Relaxed structures: UNiO4

One point defect at a time was put into UNiO4: U-on-Ni antisite; U vacancy; Ni-on-U antisite. The perfect cell has 24 atoms. In each cell the atoms and the lattice relaxed.

UNiO4 (Imma), spin-polarized, relaxed in PBEsol (VASP):
{"group": "Imma", "cell": {"a": 6.487, "b": 6.724, "c": 6.318}, "sites": [["Ni", "4a", 0, 0, 0], ["O", "8h", 0, 0.0407, 0.6954], ["O", "8i", 0.189, 0.25, 0.0458], ["U", "4e", 0, 0.25, 0.4378]]}

UNiO4 (Imma), spin-polarized, relaxed in r2SCAN (VASP):
{"group": "Imma", "cell": {"a": 6.488, "b": 6.845, "c": 6.436}, "sites": [["Ni", "4a", 0, 0, 0], ["O", "8h", 0, 0.0302, 0.6953], ["O", "8i", 0.1945, 0.25, 0.0367], ["U", "4e", 0, 0.25, 0.4567]]}

A neutral U vacancy in UNiO4 (Imma), 24-atom cell, spin-polarized, relaxed in PBEsol (VASP) (doubtful: the cell, or its vacuum, may be too small for this result):
23
Lattice="0 0 6.2662 -6.604 0 0 0 -6.6532 0" pbc="T T T"
Ni 0 -3.167 0.004
Ni 0 -0.159 0.004
U -3.302 -1.663 0.167
O -5.474 -1.663 0.34
O -1.13 -1.663 0.34
O -3.302 -3.295 1.37
O -3.302 -0.032 1.37
O 0 -6.438 1.857
O 0 -3.542 1.857
U 0 -1.663 2.771
O -4.554 -1.663 3.027
O -2.05 -1.663 3.027
Ni -3.302 -3.225 3.179
Ni -3.302 -0.101 3.179
O -4.635 -4.99 3.293
O -1.969 -4.99 3.293
U 0 -4.99 3.458
O 0 -3.013 4.378
O 0 -0.314 4.378
O -3.302 -3.035 4.989
O -3.302 -0.291 4.989
O -5.884 -4.99 5.889
O -0.72 -4.99 5.889

A neutral U vacancy in UNiO4 (Imma), 24-atom cell, spin-polarized, relaxed in r2SCAN (VASP) (doubtful: the cell, or its vacuum, may be too small for this result):
23
Lattice="0 0 6.3445 -6.6261 0 0 0 -6.7008 0" pbc="T T T"
Ni 0 -3.179 0.007
Ni 0 -0.171 0.007
U -3.313 -1.675 0.144
O -5.472 -1.675 0.294
O -1.154 -1.675 0.294
O -3.313 -3.281 1.397
O -3.313 -0.069 1.397
O 0 -6.523 1.899
O 0 -3.528 1.899
U 0 -1.675 2.86
O -4.578 -1.675 3.084
O -2.048 -1.675 3.084
Ni -3.313 -3.231 3.217
Ni -3.313 -0.119 3.217
O -4.674 -5.026 3.332
O -1.952 -5.026 3.332
U 0 -5.026 3.479
O 0 -3.057 4.42
O 0 -0.294 4.42
O -3.313 -3.063 5.051
O -3.313 -0.287 5.051
O -5.906 -5.026 5.977
O -0.72 -5.026 5.977

A neutral Ni-on-U antisite in UNiO4 (Imma), 24-atom cell, spin-polarized, relaxed in PBEsol (VASP):
24
Lattice="0 0 6.213 -6.4475 0 0 0 -6.4292 0" pbc="T T T"
U -3.224 -1.607 0.144
O -5.296 -1.607 0.269
O -1.151 -1.607 0.269
O -3.224 -6.239 1.228
O -3.224 -3.404 1.228
O 0 -6.13 1.845
O 0 -3.514 1.845
U 0 -1.607 2.652
O -4.437 -1.607 2.895
O -2.01 -1.607 2.895
Ni -3.224 -6.356 3.109
Ni -3.224 -3.288 3.109
O -4.476 -4.822 3.244
O -1.971 -4.822 3.244
U 0 -4.822 3.606
O 0 -2.889 4.375
O 0 -0.326 4.375
O -3.224 -3.207 5.001
O -3.224 -0.007 5.001
O -5.294 -4.822 5.933
O -1.154 -4.822 5.933
Ni 0 -6.377 6.211
Ni -3.224 -4.822 6.15
Ni 0 -3.267 6.211

A neutral Ni-on-U antisite in UNiO4 (Imma), 24-atom cell, spin-polarized, relaxed in r2SCAN (VASP) (doubtful):
24
Lattice="0 0 6.2973 -6.4383 0 0 0 -6.4933 0" pbc="T T T"
Ni 0 -6.423 0.01
Ni 0 -3.317 0.01
U -3.219 -1.623 0.138
O -5.253 -1.623 0.252
O -1.185 -1.623 0.252
O -3.219 -6.301 1.238
O -3.219 -3.438 1.238
O 0 -6.224 1.897
O 0 -3.515 1.897
U 0 -1.623 2.746
O -4.437 -1.623 2.948
O -2.001 -1.623 2.948
Ni -3.219 -6.421 3.151
Ni -3.219 -3.319 3.151
O -4.485 -4.87 3.279
O -1.954 -4.87 3.279
U 0 -4.87 3.622
O 0 -2.937 4.426
O 0 -0.31 4.426
O -3.219 -6.486 5.072
O -3.219 -3.254 5.072
O -5.249 -4.87 5.994
O -1.189 -4.87 5.994
Ni -3.219 -4.87 6.229
